Relaxed structures: CsPbI3

In CsPbI3, every Pb atom was replaced by Ge or Sn. Each began in the structure of CsPbI3, and the atoms and the lattice relaxed within its symmetry.

CsPbI3 (Pm-3m), unstable to distortion according to a learned potential, relaxed in PBE+D3 (CP2K):
{"group": "Pm-3m", "cell": {"a": 6.351}, "sites": [["Cs", "1b", 0.5, 0.5, 0.5], ["I", "3d", 0, 0, 0.5], ["Pb", "1a", 0, 0, 0]]}

CsGeI3 (Pm-3m), unstable to distortion according to a learned potential, relaxed in PBE+D3 (CP2K):
{"group": "Pm-3m", "cell": {"a": 6.016}, "sites": [["Cs", "1b", 0.5, 0.5, 0.5], ["Ge", "1a", 0, 0, 0], ["I", "3d", 0, 0, 0.5]]}

CsSnI3 (Pm-3m), unstable to distortion according to a learned potential, relaxed in PBE+D3 (CP2K):
{"group": "Pm-3m", "cell": {"a": 6.267}, "sites": [["Cs", "1b", 0.5, 0.5, 0.5], ["I", "3d", 0, 0, 0.5], ["Sn", "1a", 0, 0, 0]]}
